Relaxed structures: In2NP

Films of In2NP with (11-20) faces were cut to different thicknesses. Each has the bulk's composition, and bare surfaces. Indices refer to the conventional cell of the ordered crystal (P3m1). The in-plane lattice was held at the bulk's, and all atoms relaxed.

The (11-20) surface of In2NP (P3m1), 3.8 Å film, relaxed in PBEsol (Quantum ESPRESSO):
8
Lattice="6.3818 0 0 0 6.6164 0 0 0 14.9093" pbc="T T F"
P 0.876 3.452 5.944
In 3.122 3.594 6.98
N 4.163 5.361 7.068
In 6.197 5.237 7.307
In 6.197 1.929 7.602
N 4.163 2.053 7.841
In 3.122 0.285 7.93
P 0.876 0.144 8.966

The (11-20) surface of In2NP (P3m1), 5.7 Å film, relaxed in PBEsol (Quantum ESPRESSO):
12
Lattice="6.3818 0 0 0 6.6164 0 0 0 16.8186" pbc="T T F"
P 0.81 3.071 6.074
In 6.15 5.249 6.661
N 4.094 5.479 6.725
In 3.125 3.637 6.856
P 0.915 0.058 8.409
In 3.516 0.121 8.409
N 4.037 2.288 8.409
In 6.25 2.359 8.409
In 3.125 3.637 9.963
N 4.094 5.479 10.094
In 6.15 5.249 10.157
P 0.81 3.071 10.745

The (11-20) surface of In2NP (P3m1), 7.6 Å film, relaxed in PBEsol (Quantum ESPRESSO):
16
Lattice="6.3818 0 0 0 6.6164 0 0 0 18.7278" pbc="T T F"
P 0.815 3.145 5.913
In 6.157 5.212 6.799
In 3.03 3.594 6.992
N 4.105 5.383 6.962
In 6.206 2.299 8.14
N 4.035 2.255 8.374
P 0.884 0.054 8.492
In 3.486 0.113 8.467
P 0.884 3.363 10.235
In 3.486 3.421 10.261
N 4.035 5.563 10.354
In 6.206 5.607 10.588
In 3.03 0.286 11.736
N 4.105 2.075 11.766
In 6.157 1.904 11.928
P 0.815 6.453 12.814
